Relaxed structures: AuInO2

In AuInO2, a fraction x of the In atoms was replaced by Sb. Every composition used one cell of 16 atoms with 4 of these sites, and the atoms and the lattice relaxed.

AuInO2 (R-3m), relaxed in r2SCAN (VASP):
{"group": "R-3m", "cell": {"a": 3.325, "c": 18.577}, "sites": [["Au", "3a", 0, 0, 0], ["In", "3b", 0, 0, 0.5], ["O", "6c", 0, 0, 0.1104]]}

Au4In3SbO8 (R-3m), relaxed in PBEsol (VASP):
{"group": "R-3m", "cell": {"a": 6.738, "c": 18.524}, "sites": [["Au", "3b", 0, 0, 0.5], ["Au", "9d", 0, 0.5, 0.5], ["In", "9e", 0, 0.5, 0], ["O", "6c", 0, 0, 0.3898], ["O", "18h", 0.007, 0.5035, 0.3902], ["Sb", "3a", 0, 0, 0]]}

Au2InSbO4 (P2/m), relaxed in r2SCAN (VASP):
{"group": "P2/m", "cell": {"a": 6.04, "b": 3.421, "c": 6.484, "beta": 108.1}, "sites": [["Au", "1a", 0, 0, 0], ["Au", "1e", 0.5, 0.5, 0], ["In", "1f", 0, 0.5, 0.5], ["O", "2m", 0.1022, 0, 0.332], ["O", "2n", 0.3714, 0.5, 0.6702], ["Sb", "1g", 0.5, 0, 0.5]]}

Au2InSbO4 (P2/m), relaxed in PBEsol (VASP):
{"group": "P2/m", "cell": {"a": 6.022, "b": 3.407, "c": 6.457, "beta": 108.07}, "sites": [["Au", "1a", 0, 0, 0], ["Au", "1e", 0.5, 0.5, 0], ["In", "1f", 0, 0.5, 0.5], ["O", "2m", 0.1027, 0, 0.3307], ["O", "2n", 0.3719, 0.5, 0.6719], ["Sb", "1g", 0.5, 0, 0.5]]}

Au4InSb3O8 (R-3m), unstable to distortion according to a learned potential, relaxed in PBEsol (VASP):
{"group": "R-3m", "cell": {"a": 7.037, "c": 18.317}, "sites": [["Au", "3b", 0, 0, 0.5], ["Au", "9d", 0, 0.5, 0.5], ["In", "3a", 0, 0, 0], ["O", "6c", 0, 0, 0.3907], ["O", "18h", 0.0156, 0.5078, 0.6101], ["Sb", "9e", 0, 0.5, 0]]}

AuSbO2 (R-3m), relaxed in r2SCAN (VASP):
{"group": "R-3m", "cell": {"a": 3.612, "c": 18.288}, "sites": [["Au", "3a", 0, 0, 0], ["O", "6c", 0, 0, 0.1107], ["Sb", "3b", 0, 0, 0.5]]}
